Crystal record: Mg2CdTeSe2 (Cc)

Mg2CdTeSe2 was derived from Mg2CdTe3 (Cc) by replacing 66.7% of the Te by Se in an ordered pattern.

r2SCAN: meta-GGA DFT (our DFT code), gave the structure
HSE06: hybrid DFT (VASP), at the r2SCAN geometry
PBEsol: plane-wave DFT (our DFT code), relaxed for itself

Computing times, on virtual CPUs of a shared AMD EPYC server
Method | k-points | One run
r2SCAN (our DFT code) | 4×4×3 | 1.8 min on 1 CPU
PBEsol (our DFT code) | 4×4×3 | 74 s on 1 CPU
revTPSS (VASP) | 4×4×3 | not given
TM (VASP) | 4×4×3 | not given
HSE06 (VASP) | 2×2×2 | not given
DD-PBE0 (our DFT code) | 2×2×2 | 79 s on 1 CPU
One run is the wall time to compute the 12-atom cell from scratch, at fixed geometry with those k-points, plus any analysis of its bands, orbitals and charges, which differs between methods. One run of DD-PBE0 (our DFT code) leaves out the run for its permittivity.

Spin-orbit coupling is left out of the properties listed below, though the crystal holds Te.

The crystal is monoclinic (Cc). Its primitive cell in extended XYZ format, in Å:
12
Lattice="3.7696 -6.5535 0.0024 3.7696 6.5535 0.0024 -2.5171 0 7.1259" pbc="T T T"
Mg 3.82 -5.319 0.104
Mg 2.561 5.319 3.667
Mg 2.586 -3.149 3.508
Mg 1.328 3.149 7.071
Cd 1.177 -1.096 7.078
Cd 2.436 1.096 3.515
Se 2.505 1.131 0.843
Se 1.247 -1.131 4.406
Se 1.221 3.276 4.479
Se 2.48 -3.276 0.916
Te 6.339 -1.124 0.903
Te 5.081 1.124 4.466

Cd has 3 Se at 2.67 to 2.68 and 1 Te at 2.81 Å.

Band gap (eV): r2SCAN gives 2.26, HSE06 gives 2.60, PBEsol gives 1.62
Formation energy (eV/atom): r2SCAN gives −1.104, PBEsol gives −0.877
Volume per atom (Å³): r2SCAN gives 29.35, PBEsol gives 28.92
Mean static permittivity: r2SCAN gives 7.9, PBEsol gives 8.6
Bulk modulus (GPa): PBEsol gives 45
Harmonic-mean electron mass (m_e): r2SCAN gives 0.187, PBEsol gives 0.148

In r2SCAN the gap is direct; the valence edge is mainly Te p and Se p.

At 0 K, r2SCAN finds no imaginary vibration at the zone centre. Its r2SCAN energy of mixing from Mg2CdTe3 and Mg2CdSe3 in the Cc structure is +15 meV/atom.